Relaxed structures: In2Al3P3Sb2

In In2Al3P3Sb2, one In atom in 8 (next to 1 P and 3 Sb) was replaced by Mg, Ge or Cd. All runs used one cell of 40 atoms, in which the atoms and the lattice relaxed.

In2Al3P3Sb2 (R3m), relaxed in r2SCAN+D3(BJ)-ATM:
{"group": "R3m", "cell": {"a": 4.158, "c": 51.467}, "sites": [["Al", "3a", 0, 0, 0.1971], ["Al", "3a", 0, 0, 0.4007], ["Al", "3a", 0, 0, 0.793], ["In", "3a", 0, 0, 0.0047], ["In", "3a", 0, 0, 0.6057], ["P", "3a", 0, 0, 0.0545], ["P", "3a", 0, 0, 0.4468], ["P", "3a", 0, 0, 0.6547], ["Sb", "3a", 0, 0, 0.2482], ["Sb", "3a", 0, 0, 0.8446]]}

In2Al3P3Sb2 (R3m), relaxed in HSEsol:
{"group": "R3m", "cell": {"a": 4.14, "c": 51.226}, "sites": [["Al", "3a", 0, 0, 0.2069], ["Al", "3a", 0, 0, 0.5994], ["Al", "3a", 0, 0, 0.8027], ["In", "3a", 0, 0, 0.3943], ["In", "3a", 0, 0, 0.9955], ["P", "3a", 0, 0, 0.3453], ["P", "3a", 0, 0, 0.5533], ["P", "3a", 0, 0, 0.9457], ["Sb", "3a", 0, 0, 0.1553], ["Sb", "3a", 0, 0, 0.7515]]}

In2Al3P3Sb2 (R3m), relaxed in HSE06:
{"group": "R3m", "cell": {"a": 4.169, "c": 51.61}, "sites": [["Al", "3a", 0, 0, 0.2069], ["Al", "3a", 0, 0, 0.5993], ["Al", "3a", 0, 0, 0.8028], ["In", "3a", 0, 0, 0.3944], ["In", "3a", 0, 0, 0.9954], ["P", "3a", 0, 0, 0.3454], ["P", "3a", 0, 0, 0.5532], ["P", "3a", 0, 0, 0.9456], ["Sb", "3a", 0, 0, 0.1553], ["Sb", "3a", 0, 0, 0.7517]]}

Mg substituting for In (next to 1 P and 3 Sb) in In2Al3P3Sb2 (R3m), 1 in 8, spin-polarized, relaxed in r2SCAN:
{"group": "R3m", "cell": {"a": 8.277, "c": 52.033}, "sites": [["Al", "3a", 0, 0, 0.2927], ["Al", "3a", 0, 0, 0.6973], ["Al", "3a", 0, 0, 0.9013], ["Al", "9b", 0.0003, 0.5002, 0.293], ["Al", "9b", 0.1668, 0.3335, 0.234], ["Al", "9b", 0.1675, 0.3349, 0.0304], ["In", "3a", 0, 0, 0.5046], ["In", "9b", 0.0012, 0.5006, 0.5051], ["In", "9b", 0.0093, 0.5046, 0.1051], ["Mg", "3a", 0, 0, 0.1101], ["P", "3a", 0, 0, 0.1568], ["P", "3a", 0, 0, 0.5541], ["P", "3a", 0, 0, 0.9469], ["P", "9b", 0.002, 0.501, 0.5546], ["P", "9b", 0.1668, 0.3335, 0.4874], ["P", "9b", 0.1668, 0.3337, 0.2798], ["Sb", "3a", 0, 0, 0.3439], ["Sb", "3a", 0, 0, 0.7483], ["Sb", "9b", 0.0001, 0.5001, 0.3443], ["Sb", "9b", 0.0206, 0.5103, 0.7476]]}

Mg substituting for In (next to 1 P and 3 Sb) in In2Al3P3Sb2 (R3m), 1 in 8, spin-polarized, relaxed in PBEsol:
{"group": "R3m", "cell": {"a": 8.241, "c": 51.878}, "sites": [["Al", "3a", 0, 0, 0.0987], ["Al", "3a", 0, 0, 0.3024], ["Al", "3a", 0, 0, 0.7076], ["Al", "9b", 0.0002, 0.5001, 0.0996], ["Al", "9b", 0.0014, 0.5007, 0.303], ["Al", "9b", 0.167, 0.3339, 0.0405], ["In", "3a", 0, 0, 0.4954], ["In", "9b", 0.1683, 0.3366, 0.8281], ["In", "9b", 0.1726, 0.3453, 0.2284], ["Mg", "3a", 0, 0, 0.8887], ["P", "3a", 0, 0, 0.0529], ["P", "3a", 0, 0, 0.4459], ["P", "3a", 0, 0, 0.8421], ["P", "9b", 0.0003, 0.5002, 0.0537], ["P", "9b", 0.1668, 0.3336, 0.1794], ["P", "9b", 0.168, 0.336, 0.7787], ["Sb", "3a", 0, 0, 0.2514], ["Sb", "3a", 0, 0, 0.6563], ["Sb", "9b", 0.1671, 0.3341, 0.9892], ["Sb", "9b", 0.1793, 0.3587, 0.5858]]}

Mg substituting for In (next to 1 P and 3 Sb) in In2Al3P3Sb2 (R3m), 1 in 8, spin-polarized, relaxed in r2SCAN+D3(BJ)-ATM:
{"group": "R3m", "cell": {"a": 8.244, "c": 51.858}, "sites": [["Al", "3a", 0, 0, 0.0987], ["Al", "3a", 0, 0, 0.3026], ["Al", "3a", 0, 0, 0.7074], ["Al", "9b", 0.0001, 0.5001, 0.0994], ["Al", "9b", 0.0015, 0.5008, 0.303], ["Al", "9b", 0.1669, 0.3338, 0.0403], ["In", "3a", 0, 0, 0.4954], ["In", "9b", 0.1674, 0.3348, 0.8281], ["In", "9b", 0.1716, 0.3431, 0.2282], ["Mg", "3a", 0, 0, 0.8897], ["P", "3a", 0, 0, 0.053], ["P", "3a", 0, 0, 0.4458], ["P", "3a", 0, 0, 0.8431], ["P", "9b", 0.0001, 0.5001, 0.8459], ["P", "9b", 0.0003, 0.5002, 0.0536], ["P", "9b", 0.1677, 0.3354, 0.7787], ["Sb", "3a", 0, 0, 0.2517], ["Sb", "3a", 0, 0, 0.6562], ["Sb", "9b", 0.1669, 0.3337, 0.9891], ["Sb", "9b", 0.1774, 0.3547, 0.5858]]}

Ge substituting for In (next to 1 P and 3 Sb) in In2Al3P3Sb2 (R3m), 1 in 8, relaxed in r2SCAN:
{"group": "R3m", "cell": {"a": 8.334, "c": 51.348}, "sites": [["Al", "3a", 0, 0, 0.1], ["Al", "3a", 0, 0, 0.304], ["Al", "3a", 0, 0, 0.7067], ["Al", "9b", 0.0016, 0.5008, 0.7081], ["Al", "9b", 0.1667, 0.3334, 0.4325], ["Al", "9b", 0.1685, 0.3369, 0.636], ["Ge", "3a", 0, 0, 0.8958], ["In", "3a", 0, 0, 0.4946], ["In", "9b", 0.0038, 0.5019, 0.4955], ["In", "9b", 0.0062, 0.5031, 0.8933], ["P", "3a", 0, 0, 0.0538], ["P", "3a", 0, 0, 0.4448], ["P", "3a", 0, 0, 0.8488], ["P", "9b", 0.0021, 0.5011, 0.4456], ["P", "9b", 0.1667, 0.3333, 0.1779], ["P", "9b", 0.1674, 0.3347, 0.3863], ["Sb", "3a", 0, 0, 0.2526], ["Sb", "3a", 0, 0, 0.6541], ["Sb", "9b", 0.0012, 0.5006, 0.6558], ["Sb", "9b", 0.1691, 0.3382, 0.5838]]}

Ge substituting for In (next to 1 P and 3 Sb) in In2Al3P3Sb2 (R3m), 1 in 8, relaxed in PBEsol:
{"group": "R3m", "cell": {"a": 8.309, "c": 50.999}, "sites": [["Al", "3a", 0, 0, 0.207], ["Al", "3a", 0, 0, 0.6005], ["Al", "3a", 0, 0, 0.8043], ["Al", "9b", 0.0013, 0.5006, 0.2086], ["Al", "9b", 0.167, 0.3339, 0.9327], ["Al", "9b", 0.1689, 0.3378, 0.136], ["Ge", "3a", 0, 0, 0.3958], ["In", "3a", 0, 0, 0.9943], ["In", "9b", 0.0037, 0.5019, 0.9955], ["In", "9b", 0.0074, 0.5037, 0.3931], ["P", "3a", 0, 0, 0.3488], ["P", "3a", 0, 0, 0.554], ["P", "3a", 0, 0, 0.9444], ["P", "9b", 0.0027, 0.5014, 0.9455], ["P", "9b", 0.1668, 0.3335, 0.6776], ["P", "9b", 0.1674, 0.3348, 0.8862], ["Sb", "3a", 0, 0, 0.154], ["Sb", "3a", 0, 0, 0.7527], ["Sb", "9b", 0.0016, 0.5008, 0.1562], ["Sb", "9b", 0.1687, 0.3374, 0.0836]]}

Ge substituting for In (next to 1 P and 3 Sb) in In2Al3P3Sb2 (R3m), 1 in 8, relaxed in r2SCAN+D3(BJ)-ATM:
{"group": "R3m", "cell": {"a": 8.294, "c": 51.196}, "sites": [["Al", "3a", 0, 0, 0.1001], ["Al", "3a", 0, 0, 0.304], ["Al", "3a", 0, 0, 0.7068], ["Al", "9b", 0.0012, 0.5006, 0.708], ["Al", "9b", 0.1668, 0.3337, 0.4325], ["Al", "9b", 0.1683, 0.3366, 0.636], ["Ge", "3a", 0, 0, 0.8959], ["In", "3a", 0, 0, 0.4945], ["In", "9b", 0.0041, 0.5021, 0.4954], ["In", "9b", 0.0061, 0.5031, 0.8933], ["P", "3a", 0, 0, 0.0538], ["P", "3a", 0, 0, 0.4448], ["P", "3a", 0, 0, 0.8488], ["P", "9b", 0.0001, 0.5001, 0.8445], ["P", "9b", 0.0022, 0.5011, 0.4456], ["P", "9b", 0.1672, 0.3344, 0.3863], ["Sb", "3a", 0, 0, 0.2526], ["Sb", "3a", 0, 0, 0.6543], ["Sb", "9b", 0.0013, 0.5006, 0.6559], ["Sb", "9b", 0.1689, 0.3379, 0.584]]}

Ge substituting for In (next to 1 P and 3 Sb) in In2Al3P3Sb2 (R3m), 1 in 8, relaxed in HSE06:
{"group": "R3m", "cell": {"a": 8.3, "c": 51.645}, "sites": [["Al", "3a", 0, 0, 0.207], ["Al", "3a", 0, 0, 0.5995], ["Al", "3a", 0, 0, 0.8033], ["Al", "9b", 0.0003, 0.5001, 0.2072], ["Al", "9b", 0.1667, 0.3333, 0.9326], ["Al", "9b", 0.167, 0.334, 0.1359], ["Ge", "3a", 0, 0, 0.3961], ["In", "3a", 0, 0, 0.9951], ["In", "9b", 0.004, 0.502, 0.3936], ["In", "9b", 0.0042, 0.5021, 0.9954], ["P", "3a", 0, 0, 0.3481], ["P", "3a", 0, 0, 0.5535], ["P", "3a", 0, 0, 0.9455], ["P", "9b", 0.0008, 0.5004, 0.3449], ["P", "9b", 0.0011, 0.5005, 0.9457], ["P", "9b", 0.1667, 0.3334, 0.8866], ["Sb", "3a", 0, 0, 0.1551], ["Sb", "3a", 0, 0, 0.7521], ["Sb", "9b", 0.0009, 0.5005, 0.1555], ["Sb", "9b", 0.1685, 0.337, 0.0844]]}

Cd substituting for In (next to 1 P and 3 Sb) in In2Al3P3Sb2 (R3m), 1 in 8, spin-polarized, relaxed in r2SCAN:
{"group": "R3m", "cell": {"a": 8.29, "c": 52.024}, "sites": [["Al", "3a", 0, 0, 0.2073], ["Al", "3a", 0, 0, 0.5988], ["Al", "3a", 0, 0, 0.8028], ["Al", "9b", 0.0002, 0.5001, 0.5994], ["Al", "9b", 0.0012, 0.5006, 0.8031], ["Al", "9b", 0.1669, 0.3337, 0.5403], ["Cd", "3a", 0, 0, 0.3904], ["In", "3a", 0, 0, 0.9954], ["In", "9b", 0.1673, 0.3346, 0.3282], ["In", "9b", 0.1696, 0.3393, 0.728], ["P", "3a", 0, 0, 0.3432], ["P", "3a", 0, 0, 0.5531], ["P", "3a", 0, 0, 0.9459], ["P", "9b", 0.0002, 0.5001, 0.3458], ["P", "9b", 0.0004, 0.5002, 0.5536], ["P", "9b", 0.1676, 0.3352, 0.2787], ["Sb", "3a", 0, 0, 0.1561], ["Sb", "3a", 0, 0, 0.7518], ["Sb", "9b", 0.1668, 0.3337, 0.4891], ["Sb", "9b", 0.1731, 0.3463, 0.0857]]}

Cd substituting for In (next to 1 P and 3 Sb) in In2Al3P3Sb2 (R3m), 1 in 8, spin-polarized, relaxed in PBEsol:
{"group": "R3m", "cell": {"a": 8.255, "c": 51.849}, "sites": [["Al", "3a", 0, 0, 0.2924], ["Al", "3a", 0, 0, 0.6974], ["Al", "3a", 0, 0, 0.9012], ["Al", "9b", 0.0006, 0.5003, 0.2928], ["Al", "9b", 0.1667, 0.3334, 0.2338], ["Al", "9b", 0.1671, 0.3342, 0.0302], ["Cd", "3a", 0, 0, 0.1104], ["In", "3a", 0, 0, 0.5047], ["In", "9b", 0.0023, 0.5011, 0.5052], ["In", "9b", 0.0079, 0.5039, 0.1054], ["P", "3a", 0, 0, 0.1572], ["P", "3a", 0, 0, 0.5541], ["P", "3a", 0, 0, 0.947], ["P", "9b", 0.0001, 0.5, 0.1542], ["P", "9b", 0.002, 0.501, 0.5547], ["P", "9b", 0.1668, 0.3336, 0.2797], ["Sb", "3a", 0, 0, 0.3437], ["Sb", "3a", 0, 0, 0.7485], ["Sb", "9b", 0.0007, 0.5004, 0.3441], ["Sb", "9b", 0.0168, 0.5084, 0.7477]]}

Cd substituting for In (next to 1 P and 3 Sb) in In2Al3P3Sb2 (R3m), 1 in 8, spin-polarized, relaxed in r2SCAN+D3(BJ)-ATM:
{"group": "R3m", "cell": {"a": 8.256, "c": 51.847}, "sites": [["Al", "3a", 0, 0, 0.0987], ["Al", "3a", 0, 0, 0.3027], ["Al", "3a", 0, 0, 0.7074], ["Al", "9b", 0.0002, 0.5001, 0.0994], ["Al", "9b", 0.0011, 0.5006, 0.3031], ["Al", "9b", 0.1669, 0.3338, 0.0404], ["Cd", "3a", 0, 0, 0.8902], ["In", "3a", 0, 0, 0.4954], ["In", "9b", 0.1674, 0.3348, 0.8282], ["In", "9b", 0.1699, 0.3397, 0.228], ["P", "3a", 0, 0, 0.053], ["P", "3a", 0, 0, 0.4458], ["P", "3a", 0, 0, 0.8431], ["P", "9b", 0.0001, 0.5001, 0.8458], ["P", "9b", 0.0004, 0.5002, 0.0536], ["P", "9b", 0.1676, 0.3352, 0.7786], ["Sb", "3a", 0, 0, 0.2518], ["Sb", "3a", 0, 0, 0.6562], ["Sb", "9b", 0.1669, 0.3338, 0.9891], ["Sb", "9b", 0.1735, 0.347, 0.5858]]}
